Relaxed structures: Ge2As2Te5

Biaxial strain was applied to Ge2As2Te5 in the (0001) plane. Positive strain is tensile. Indices refer to the conventional cell of the ordered crystal (P-3m1). The atoms and the rest of the lattice relaxed, so that the only stress is the imposed one.

Ge2As2Te5 (P-3m1), -3% biaxial strain in the (0001) plane, relaxed in rev-vdW-DF2 (Quantum ESPRESSO):
{"group": "P-3m1", "cell": {"a": 4.029, "c": 17.221}, "sites": [["As", "2c", 0, 0, 0.1818], ["Ge", "2d", "1/3", "2/3", 0.3947], ["Te", "1b", 0, 0, 0.5], ["Te", "2d", "1/3", "2/3", 0.0886], ["Te", "2d", "1/3", "2/3", 0.7077]]}

Ge2As2Te5 (P-3m1), -3% biaxial strain in the (0001) plane, other dimensions held, relaxed in rev-vdW-DF2 (Quantum ESPRESSO):
{"group": "P-3m1", "cell": {"a": 4.029, "c": 16.637}, "sites": [["As", "2c", 0, 0, 0.1768], ["Ge", "2d", "1/3", "2/3", 0.393], ["Te", "1b", 0, 0, 0.5], ["Te", "2d", "1/3", "2/3", 0.0807], ["Te", "2d", "1/3", "2/3", 0.7112]]}
